Computed properties of Ga4Te5S (Cm)

This crystal was modelled from Ga2S3 (I41md) by replacing 83.3% of the S by Te in an ordered pattern.

Our DFT code relaxed the cell in r2SCAN, with our DFT code's soft PAW datasets, plane waves to 500 eV, Gaussian smearing of 0.02 eV. That geometry also served for the hybrid HSE06 (VASP) and the hybrid DD-r2SCANH+SOC (our DFT code). A copy was also relaxed with PBEsol (our DFT code).

Computing times, on virtual CPUs of a shared AMD EPYC server
Method | k-points | One run
r2SCAN (our DFT code) | 5×5×5 | 2.8 min on 1 CPU
PBEsol (our DFT code) | 5×5×5 | 99 s on 1 CPU
r2SCAN+D3(BJ) (GPAW) | 5×5×5 | not given
HSE06 (VASP) | 3×3×3 | not given
DD-r2SCANH+SOC (our DFT code) | 3×3×3 | 5.9 min on 8 CPUs
One run is the wall time to compute the 10-atom cell from scratch, at fixed geometry with those k-points, plus any analysis of its bands, orbitals and charges, which differs between methods. One run of DD-r2SCANH+SOC (our DFT code) leaves out the run for its permittivity.

The formation energy's elemental references include the S8 molecule. DD-r2SCANH is a dielectric-dependent global hybrid on r2SCAN, whose share of exact exchange is 1/ε∞. By the cell's electronic permittivity in r2SCAN, 1/ε∞ is 14.5%.

The crystal is monoclinic (Cm). Its primitive cell in fractional coordinates:
a, b, c = 8.07, 7.627, 7.627 Å; α, β, γ = 120.1°, 122.25°, 86.42°
Te 0.6318 0.6146 0.0172
Te 0.3838 0.8631 0.5207
Te 0.4612 0.2322 0.229
Te 0.983 0.2352 0.2655
Te 0.983 0.7174 0.7478
S 0.9165 0.203 0.7135
Ga 0.2383 0.0012 0.237
Ga 0.7467 0.0243 0.2764
Ga 0.773 0.0025 0.7705
Ga 0.7467 0.4703 0.7224

Band gap (eV): r2SCAN gives 1.08, HSE06 gives 1.49, PBEsol gives 0.61, DD-r2SCANH+SOC gives 1.66
Formation energy (eV/atom): r2SCAN gives −0.465, PBEsol gives −0.324
Volume per atom (Å³): r2SCAN gives 32.97, PBEsol gives 31.67
Mean static permittivity: r2SCAN gives 9.3
Bulk modulus (GPa): PBEsol gives 20
Harmonic-mean electron mass (m_e): r2SCAN gives 0.334, PBEsol gives 0.281

In r2SCAN the gap is indirect; the valence edge is mainly Te p; the conduction edge is mainly Te p and Ga s.

At 0 K, r2SCAN finds no imaginary vibration at the zone centre. Its r2SCAN energy of mixing from Ga2S3 and Ga2Te3 in the I41md structure is −4 meV/atom.